Relaxed structures: BaSn2O3

In BaSn2O3, a fraction x of the Sn atoms was replaced by Pb. Every composition used one cell of 12 atoms with 4 of these sites, and the atoms and the lattice relaxed.

BaSn2O3 (C2/c), relaxed in BEEF-vdW (VASP):
{"group": "C2/c", "cell": {"a": 5.823, "b": 11.077, "c": 8.21, "beta": 90.93}, "sites": [["Ba", "4e", 0, 0.0126, 0.75], ["O", "4e", 0, 0.3775, 0.25], ["O", "8f", 0.1318, 0.1413, 0.0205], ["Sn", "8f", 0.0088, 0.3244, 0.0051]]}

BaSn2O3 (C2/c), relaxed in AM05 (SIESTA):
{"group": "C2/c", "cell": {"a": 5.663, "b": 10.941, "c": 8.108, "beta": 91.58}, "sites": [["Ba", "4e", 0, 0.014, 0.75], ["O", "4e", 0, 0.3866, 0.25], ["O", "8f", 0.1306, 0.1409, 0.0228], ["Sn", "8f", 0.0022, 0.3249, 0.0041]]}

Ba2Sn3PbO6 (P1), relaxed in PBEsol (our DFT code):
12
Lattice="-0.1062 -5.429 -2.8479 -0.0289 5.412 -2.8173 8.0317 0.0575 0.0004" pbc="T T T"
O 0.126 3.881 -3.535
O 1.992 1.276 -2.975
O 6.02 -1.191 -2.922
Ba 1.872 -5.249 -2.788
Sn 7.947 -1.854 -2.777
Pb 3.913 -1.831 -2.811
Sn 0.017 1.896 -2.819
Sn 3.965 1.891 -2.784
Ba 5.994 5.31 -2.742
O 3.788 3.881 -2.187
O 7.721 -3.817 -2.036
O 4.131 1.478 -0.768

Ba2Sn3PbO6 (P1), relaxed in BEEF-vdW (VASP):
12
Lattice="-0.0882 -5.5744 -2.9725 -0.0007 5.5607 -2.9486 8.2111 0.0656 -0.0706" pbc="T T T"
Ba 6.052 -0.109 -5.82
Ba 1.922 0.161 -5.827
O 7.89 1.656 -5.122
O 0.097 3.995 -3.675
O 2.114 1.392 -3.282
O 6.206 -1.28 -3.222
Pb 4.061 -1.896 -2.997
Sn 0.098 1.953 -2.988
Sn 4.096 1.968 -2.892
Sn -0.058 -1.967 -2.837
O 3.871 3.99 -2.281
O 4.172 1.504 -0.833

BaSnPbO3 (Cc), relaxed in PBEsol (our DFT code):
{"group": "Cc", "cell": {"a": 5.721, "b": 10.908, "c": 8.023, "beta": 91.34}, "sites": [["Ba", "4a", 0.0203, 0.0145, 0.753], ["O", "4a", 0.1207, 0.1461, 0.0299], ["O", "4a", 0.3672, 0.3667, 0.9825], ["O", "4a", 0.4702, 0.1107, 0.7371], ["Pb", "4a", 0.0077, 0.328, 0.4995], ["Sn", "4a", 0.0139, 0.3276, 0.998]]}

BaSnPbO3 (Cc), relaxed in BEEF-vdW (VASP):
{"group": "Cc", "cell": {"a": 5.971, "b": 11.208, "c": 8.198, "beta": 90.53}, "sites": [["Ba", "4a", 0.0281, 0.0136, 0.7543], ["O", "4a", 0.1254, 0.1462, 0.0319], ["O", "4a", 0.3687, 0.3678, 0.9896], ["O", "4a", 0.4532, 0.1165, 0.7326], ["Pb", "4a", 0.0019, 0.3266, 0.4943], ["Sn", "4a", 0.0228, 0.3262, 0.9971]]}

BaSnPbO3 (Cc), relaxed in AM05 (SIESTA):
{"group": "Cc", "cell": {"a": 5.738, "b": 11.092, "c": 8.089, "beta": 91.65}, "sites": [["Ba", "4a", 0.0168, 0.0147, 0.7523], ["O", "4a", 0.1152, 0.1461, 0.0289], ["O", "4a", 0.3687, 0.3666, 0.9802], ["O", "4a", 0.4804, 0.1022, 0.7387], ["Pb", "4a", 0.0071, 0.3282, 0.5005], ["Sn", "4a", 0.0118, 0.3288, 0.9994]]}

Ba2SnPb3O6 (P1), relaxed in PBEsol (our DFT code):
12
Lattice="-0.137 -5.5039 -2.8512 -0.0179 5.5078 -2.8605 7.9937 0.0883 0.0293" pbc="T T T"
O 7.657 1.592 -4.884
O 4.036 -3.919 -3.531
O 0.227 3.895 -3.518
Ba 1.857 -5.296 -2.899
Pb 3.77 -1.793 -2.862
O 1.932 1.151 -2.905
Sn 0.009 1.905 -2.914
Pb 4.036 1.91 -2.856
Ba 5.991 5.408 -2.887
Pb 7.864 -1.801 -2.841
O 5.824 -1.041 -2.665
O 3.812 4.05 -2.192

Ba2SnPb3O6 (P1), relaxed in BEEF-vdW (VASP):
12
Lattice="-0.104 -5.5994 -2.9526 -0.004 5.6839 -3.1178 8.1879 0.0743 -0.0422" pbc="T T T"
O 7.858 1.681 -5.278
O 4.09 -3.999 -3.782
O 0.249 4.058 -3.79
O 2.111 1.338 -3.473
Sn 0.148 2.014 -3.213
Pb 3.829 -1.824 -3.088
Pb 4.231 2.004 -3.054
Pb 7.982 -1.844 -2.961
Ba 1.963 -5.417 -2.903
O 5.905 -1.156 -2.637
O 3.987 4.187 -2.361
Ba 6.126 -0.091 -0.134

BaPb2O3 (C2/c), relaxed in PBEsol (our DFT code):
{"group": "C2/c", "cell": {"a": 5.706, "b": 11.116, "c": 7.993, "beta": 92.05}, "sites": [["Ba", "4e", 0, 0.0163, 0.75], ["O", "4e", 0, 0.4055, 0.25], ["O", "8f", 0.1178, 0.1395, 0.0272], ["Pb", "8f", 0.0013, 0.3319, 0.9936]]}

BaPb2O3 (C2/c), relaxed in BEEF-vdW (VASP):
{"group": "C2/c", "cell": {"a": 5.897, "b": 11.454, "c": 8.171, "beta": 91.77}, "sites": [["Ba", "4e", 0, 0.0151, 0.75], ["O", "4e", 0, 0.4042, 0.25], ["O", "8f", 0.1171, 0.1391, 0.0257], ["Pb", "8f", 0.0069, 0.3312, 0.9954]]}

BaPb2O3 (C2/c), relaxed in AM05 (SIESTA):
{"group": "C2/c", "cell": {"a": 5.73, "b": 11.328, "c": 8.064, "beta": 92.01}, "sites": [["Ba", "4e", 0, 0.0159, 0.75], ["O", "4e", 0, 0.4134, 0.25], ["O", "8f", 0.1114, 0.1398, 0.026], ["Pb", "8f", 0.0029, 0.3334, 0.9943]]}
